Relaxed structures: CdI3

Biaxial strain was applied to CdI3 in the (100) plane. Positive strain is tensile. The atoms and the rest of the lattice relaxed, so that the only stress is the imposed one.

CdI3 (C2), relaxed in r2SCAN (VASP):
{"group": "C2", "cell": {"a": 13.088, "b": 6.929, "c": 9.321, "beta": 120.45}, "sites": [["Cd", "4c", 0.1896, 0.9957, 0.0851], ["I", "2a", 0, 0.7397, 0], ["I", "2b", 0, 0.7346, 0.5], ["I", "4c", 0.1163, 0.2439, 0.8104], ["I", "4c", 0.2419, 0.2377, 0.3586]]}

CdI3 (C2), +0.8% biaxial strain in the (100) plane, relaxed in r2SCAN (VASP):
{"group": "C2", "cell": {"a": 13.115, "b": 6.986, "c": 9.388, "beta": 120.75}, "sites": [["Cd", "4c", 0.1899, 0.9967, 0.0845], ["I", "2a", 0, 0.7433, 0], ["I", "2b", 0, 0.733, 0.5], ["I", "4c", 0.1169, 0.2445, 0.812], ["I", "4c", 0.2417, 0.235, 0.3574]]}

CdI3 (C2), +0.8% biaxial strain in the (100) plane, relaxed in PBEsol (GPAW):
{"group": "C2", "cell": {"a": 12.829, "b": 6.742, "c": 9.379, "beta": 120.92}, "sites": [["Cd", "4c", 0.1882, 0.9962, 0.0829], ["I", "2a", 0, 0.7287, 0], ["I", "2b", 0, 0.7349, 0.5], ["I", "4c", 0.1113, 0.2469, 0.8099], ["I", "4c", 0.2362, 0.2395, 0.352]]}

CdI3 (C2), +1.6% biaxial strain in the (100) plane, relaxed in r2SCAN (VASP):
{"group": "C2", "cell": {"a": 13.132, "b": 7.041, "c": 9.462, "beta": 120.98}, "sites": [["Cd", "4c", 0.1903, 0.9977, 0.084], ["I", "2a", 0, 0.7468, 0], ["I", "2b", 0, 0.7312, 0.5], ["I", "4c", 0.1174, 0.2454, 0.8141], ["I", "4c", 0.2414, 0.2323, 0.356]]}

CdI3 (C2), +1.6% biaxial strain in the (100) plane, relaxed in PBEsol (GPAW):
{"group": "C2", "cell": {"a": 12.843, "b": 6.796, "c": 9.453, "beta": 121.1}, "sites": [["Cd", "4c", 0.1885, 0.9972, 0.0824], ["I", "2a", 0, 0.7321, 0], ["I", "2b", 0, 0.733, 0.5], ["I", "4c", 0.1118, 0.2478, 0.8121], ["I", "4c", 0.2359, 0.2368, 0.3503]]}

CdI3 (C2), +2.4% biaxial strain in the (100) plane, relaxed in r2SCAN (VASP):
{"group": "C2", "cell": {"a": 13.145, "b": 7.097, "c": 9.537, "beta": 121.1}, "sites": [["Cd", "4c", 0.1906, 0.9989, 0.0837], ["I", "2a", 0, 0.7504, 0], ["I", "2b", 0, 0.729, 0.5], ["I", "4c", 0.1181, 0.2463, 0.8166], ["I", "4c", 0.2411, 0.2296, 0.3546]]}

CdI3 (C2), +2.4% biaxial strain in the (100) plane, relaxed in PBEsol (GPAW):
{"group": "C2", "cell": {"a": 12.86, "b": 6.849, "c": 9.528, "beta": 121.25}, "sites": [["Cd", "4c", 0.1888, 0.9982, 0.0818], ["I", "2a", 0, 0.7357, 0], ["I", "2b", 0, 0.7307, 0.5], ["I", "4c", 0.1124, 0.2489, 0.8145], ["I", "4c", 0.2357, 0.2341, 0.3487]]}

CdI3 (C2), +2.4% biaxial strain in the (100) plane, other dimensions held, relaxed in r2SCAN (VASP):
{"group": "C2", "cell": {"a": 13.163, "b": 7.097, "c": 9.537, "beta": 120.98}, "sites": [["Cd", "4c", 0.1906, 0.9988, 0.0838], ["I", "2a", 0, 0.7511, 0], ["I", "2b", 0, 0.7286, 0.5], ["I", "4c", 0.1185, 0.2464, 0.8171], ["I", "4c", 0.2417, 0.2293, 0.355]]}

CdI3 (C2), +2.4% biaxial strain in the (100) plane, other dimensions held, relaxed in PBEsol (GPAW):
{"group": "C2", "cell": {"a": 12.886, "b": 6.849, "c": 9.528, "beta": 121.26}, "sites": [["Cd", "4c", 0.1888, 0.9981, 0.0819], ["I", "2a", 0, 0.7363, 0], ["I", "2b", 0, 0.7305, 0.5], ["I", "4c", 0.1126, 0.2491, 0.8148], ["I", "4c", 0.2362, 0.2339, 0.3492]]}
